BaMgAg2V2O8 (P-3)

The starting structure is a calculated one from the Materials Cloud three-dimensional crystals database, as copied in the data set Massive Atomic Diversity.

Structure relaxed by r2SCAN in our DFT code. Also run on that structure: SOGGA (VASP). Relaxed separately: PBEsol (our DFT code) and the machine-learned potential SevenNet-0+D3(BJ).

Computing times, on virtual CPUs of a shared AMD EPYC server
Method | k-points | One run
r2SCAN (our DFT code) | 5×5×4 | 46 s on 1 CPU
r2SCAN (VASP) | 5×5×4 | not given
PBEsol (our DFT code) | 5×5×4 | 30 s on 1 CPU
SOGGA (VASP) | 5×5×4 | not given
r2SCAN+D3(BJ) (our DFT code) | 5×5×4 | 27 s on 1 CPU
B1WC (VASP) | 3×3×2 | not given
HSE06 (our DFT code) | 2×2×2 | 36 s on 1 CPU
SevenNet-0+D3(BJ) | n/a | under 1 s on 1 CPU
One run is the wall time to compute the 14-atom cell from scratch, at fixed geometry with those k-points, plus any analysis of its bands, orbitals and charges, which differs between methods. Semilocal runs correct the energies, forces and stresses of HSE06 (our DFT code) for a coarse k-mesh, and a single run's time leaves them out.

SOGGA is a GGA for solids, which keeps the gradient expansion to second order.

data_BaMgAg2V2O8
_symmetry_space_group_name_H-M 'P-3'
_symmetry_Int_Tables_number 147
_cell_length_a 5.509
_cell_length_b 5.509
_cell_length_c 7.216
_cell_angle_alpha 90
_cell_angle_beta 90
_cell_angle_gamma 120
loop_
_atom_site_label
_atom_site_fract_x
_atom_site_fract_y
_atom_site_fract_z
O1 0.6667 0.3333 0.0186
O2 0.3332 0.2436 0.3243
Mg1 0 0 0.5
V1 0.6667 0.3333 0.2511
Ag1 0.3333 0.6667 0.3175
Ba1 0 0 0

Mg has 6 O at 2.08 Å; V has 4 O at 1.68 to 1.73 Å; Ag has 4 O at 2.33 to 2.42 Å.

Property | Method and value
Formation energy (eV/atom) | r2SCAN gives −2.354, PBEsol gives −2.166
Bulk modulus (GPa) | PBEsol gives 92, SevenNet-0+D3(BJ) gives 82
Long-wavelength refractive index | SOGGA gives 2.15
Shear modulus (GPa) | PBEsol gives 33, SevenNet-0+D3(BJ) gives 26

At 0 K, PBEsol finds no imaginary vibration at the zone centre.